Relaxed structures: Ba2LaRuO6

One point defect at a time was put into Ba2LaRuO6: O vacancy (site 3 of 3); La-on-Ba antisite. The perfect cell has 30 atoms. Its lattice was held, and the atoms relaxed.

A neutral O vacancy (site 3 of 3) in Ba2LaRuO6 (P-1), 30-atom cell, spin-polarized, not the ground state, relaxed in r2SCAN:
29
Lattice="-3.0456 1.7403 4.9885 6.0084 -3.4799 4.9665 9.0258 5.2305 -0.0025" pbc="T T T"
Ba 2.938 1.602 1.261
O 6.154 1.83 1.48
O 7.469 4.261 1.5
Ru 12.043 3.479 2.497
Ru 6.014 3.534 2.578
O 5.539 5.319 3.131
O 4.347 2.922 3.329
O 2.862 -0.031 3.5
O 10.547 2.713 3.602
Ba 6.026 -0.062 3.697
Ba 0.099 0.058 3.709
O 4.264 -2.379 3.844
O 7.239 2.577 3.77
O 1.173 2.663 3.868
La 3.032 1.805 4.997
La 8.964 1.771 5.019
La 5.958 6.926 4.95
O 4.854 0.801 6.145
O 7.7 5.852 6.13
Ba 3.07 -1.561 6.192
O 6.127 -1.697 6.401
O 1.476 0.745 6.422
Ba 5.979 3.458 6.442
O 7.632 0.688 6.533
O 9.134 3.505 6.496
Ru 6.033 -0.024 7.491
O 4.45 -0.741 8.471
O 5.974 1.644 8.609
Ba 8.909 1.776 8.7

A neutral O vacancy (site 3 of 3) in Ba2LaRuO6 (P-1), 30-atom cell, spin-polarized, not the ground state, relaxed in PBEsol:
29
Lattice="-3.0188 1.7241 4.9663 5.9411 -3.4594 4.9398 8.9248 5.1811 -0.0155" pbc="T T T"
Ba 2.918 1.583 1.271
O 6.029 1.838 1.493
O 7.455 4.186 1.518
Ru 2.974 -1.732 2.485
Ru 5.97 3.516 2.592
O 4.331 2.926 3.425
O 2.851 -0.03 3.483
O 10.393 2.721 3.56
Ba 5.94 -0.074 3.686
Ba 0.101 0.064 3.659
O 7.156 2.463 3.716
O 4.192 -2.4 3.845
O 1.154 2.606 3.859
La 5.877 6.836 4.887
La 8.869 1.74 4.986
La 2.991 1.802 4.989
Ba 3.045 -1.53 6.13
O 4.797 0.805 6.103
O 7.623 5.844 6.064
O 6.047 -1.697 6.348
O 1.472 0.714 6.419
Ba 5.892 3.426 6.417
O 7.567 0.637 6.503
O 8.969 3.475 6.457
Ru 5.961 -0.044 7.445
O 11.376 1.842 7.919
O 4.385 -0.738 8.405
O 5.926 1.603 8.555
Ba 8.795 1.74 8.632

A neutral La-on-Ba antisite in Ba2LaRuO6 (P-1), 30-atom cell, spin-polarized, not the ground state, relaxed in r2SCAN:
30
Lattice="-3.0456 1.7403 4.9885 6.0084 -3.4799 4.9665 9.0258 5.2305 -0.0025" pbc="T T T"
La 3.033 1.807 1.331
O 6.184 1.788 1.451
O 7.512 4.261 1.538
Ru 2.991 -1.704 2.456
Ru 5.957 3.481 2.466
O 2.872 0.159 3.19
O 4.301 2.695 3.273
O 5.725 5.148 3.509
Ba 6.02 -0.016 3.63
O 10.475 2.93 3.551
Ba -0.004 0.059 3.726
O 4.215 -2.276 3.897
O 7.097 2.753 3.897
O 1.071 2.864 4.173
La 5.985 -3.453 4.96
La 3.04 1.694 4.999
La 8.965 1.777 4.964
O 4.922 0.618 6.026
O 10.76 0.659 6.016
O 7.751 5.888 6.029
Ba 11.939 3.41 6.275
Ba 6.003 3.592 6.285
O 1.513 0.617 6.383
O 6.441 -1.759 6.584
O 7.743 0.507 6.575
O 9.064 3.501 6.583
Ru 6.048 -0.03 7.505
O 4.44 -0.731 8.401
O 5.84 1.717 8.4
Ba 8.95 1.7 8.713

A neutral La-on-Ba antisite in Ba2LaRuO6 (P-1), 30-atom cell, spin-polarized, not the ground state, relaxed in PBEsol:
30
Lattice="-3.0188 1.7241 4.9663 5.9411 -3.4594 4.9398 8.9248 5.1811 -0.0155" pbc="T T T"
La 3.008 1.805 1.327
O 6.111 1.749 1.459
O 7.44 4.211 1.525
Ru 2.957 -1.695 2.444
Ru 5.886 3.447 2.447
O 2.839 0.166 3.158
O 4.235 2.688 3.259
O 10.338 2.905 3.517
O 5.651 5.119 3.461
Ba 5.949 -0.032 3.596
Ba -0.006 0.062 3.698
O 4.164 -2.251 3.895
O 7.007 2.735 3.888
O 1.053 2.842 4.158
La 5.92 -3.431 4.932
La 8.858 1.754 4.928
La 3.004 1.669 4.972
O 4.868 0.591 5.975
O 10.635 0.627 5.959
O 7.657 5.809 5.97
Ba 11.798 3.367 6.236
Ba 5.935 3.562 6.259
O 1.506 0.592 6.356
O 7.667 0.491 6.543
O 6.383 -1.766 6.554
O 8.96 3.44 6.559
Ru 5.979 -0.042 7.462
O 4.37 -0.736 8.343
O 5.762 1.704 8.341
Ba 8.839 1.668 8.657
